Relaxed structures: W2VSnS8

One point defect at a time was put into W2VSnS8: S vacancy (site 4 of 4); V-on-W antisite. The perfect cell has 24 atoms. Its lattice was held, and the atoms relaxed.

W2VSnS8 (Imm2), spin-polarized, relaxed in r2SCAN+rVV10:
{"group": "Imm2", "cell": {"a": 3.27, "b": 24.588, "c": 5.702}, "sites": [["S", "4d", 0, 0.065, 0.6461], ["S", "4d", 0, 0.1881, 0.333], ["S", "4d", 0, 0.3121, 0.334], ["S", "4d", 0, 0.4378, 0.6884], ["Sn", "2b", 0, 0.5, 0.3329], ["V", "2a", 0, 0, 0.3312], ["W", "4d", 0, 0.2499, 0.6665]]}

A neutral S vacancy (site 4 of 4) in W2VSnS8 (Imm2), 24-atom cell, spin-polarized, relaxed in r2SCAN+rVV10:
23
Lattice="-6.5399 0 0 3.2699 0 5.7024 1.635 12.294 2.8512" pbc="T T T"
S 0.014 1.32 1.727
W -3.125 6.093 1.834
W 0.145 6.105 1.823
S -3.35 1.277 1.854
S -3.12 4.563 3.732
S 0.16 4.601 3.722
S -3.13 7.619 3.73
S 0.15 7.612 3.741
V -0.082 12.066 3.875
V -3.417 11.93 4.04
Sn -0.752 1.823 4.168
S 1.568 10.56 4.647
W -1.494 6.098 4.687
W 1.792 6.092 4.696
S -1.708 10.48 4.65
S 1.642 1.532 4.992
S -1.49 4.567 6.581
S 1.78 4.566 6.596
S -1.487 7.628 6.585
S 1.774 7.623 6.583
Sn -2.136 11.978 6.645
S 0.134 11.6 7.524
S 3.052 10.468 7.866

A neutral S vacancy (site 4 of 4) in W2VSnS8 (Imm2), 24-atom cell, spin-polarized, relaxed in rVV10:
23
Lattice="-6.6292 0 0 3.3146 0 5.8067 1.6573 12.2537 2.9034" pbc="T T T"
S 0.015 1.352 1.72
S -3.387 1.293 1.832
W -3.156 6.078 1.866
W 0.158 6.092 1.853
S -3.151 4.526 3.798
S 0.174 4.575 3.786
S -3.164 7.621 3.796
S 0.167 7.614 3.809
V -0.083 12.021 3.943
V -3.482 11.888 4.127
Sn -0.785 1.808 4.239
S -1.718 10.42 4.704
W -1.504 6.085 4.773
W 1.829 6.074 4.783
S 1.577 10.521 4.789
S 1.664 1.537 5.095
S -1.499 4.533 6.698
S 1.816 4.532 6.715
S -1.496 7.635 6.704
S 1.809 7.628 6.7
Sn -2.196 11.916 6.747
S 0.098 11.509 7.704
S 3.055 10.422 8.063

A neutral V-on-W antisite in W2VSnS8 (Imm2), 24-atom cell, spin-polarized, relaxed in r2SCAN+rVV10:
24
Lattice="-6.5399 0 0 3.2699 0 5.7024 1.635 12.294 2.8512" pbc="T T T"
V -4.905 0.001 0.961
V -1.635 0.005 0.961
S -3.271 1.534 1.77
S 0.001 1.531 1.773
W -3.276 6.151 1.907
W 0.006 6.151 1.907
S -3.247 4.657 3.813
S -0.023 4.657 3.813
S -3.246 7.633 3.818
S -0.024 7.633 3.818
S -1.634 10.767 4.627
S 1.634 10.763 4.625
W 1.635 6.145 4.747
V -1.635 6.144 4.754
S -1.634 1.594 4.866
S 1.634 1.598 4.865
S -1.635 4.663 6.63
S -1.635 7.639 6.625
S 1.635 7.662 6.65
S 1.635 4.639 6.655
Sn -1.635 12.291 6.652
Sn 1.635 12.286 6.653
S -0.001 10.69 7.728
S 3.271 10.693 7.727

A neutral V-on-W antisite in W2VSnS8 (Imm2), 24-atom cell, spin-polarized, relaxed in rVV10:
24
Lattice="-6.6292 0 0 3.3146 0 5.8067 1.6573 12.2537 2.9034" pbc="T T T"
V -4.972 0.004 0.973
V -1.657 0.008 0.973
S -3.316 1.554 1.779
S 0.002 1.55 1.783
W -3.321 6.132 1.942
W 0.006 6.133 1.942
S -3.291 4.616 3.88
S -0.024 4.616 3.88
S -3.29 7.629 3.888
S -0.024 7.629 3.888
S -1.657 10.71 4.689
S 1.657 10.705 4.685
V -1.657 6.122 4.841
W 1.657 6.122 4.833
S -1.656 1.613 4.987
S 1.656 1.617 4.986
S -1.657 7.639 6.744
S -1.657 4.625 6.751
S 1.657 4.602 6.777
S 1.657 7.662 6.769
Sn 1.657 12.242 6.764
Sn -1.657 12.25 6.763
S -0.002 10.629 7.906
S 3.316 10.632 7.905
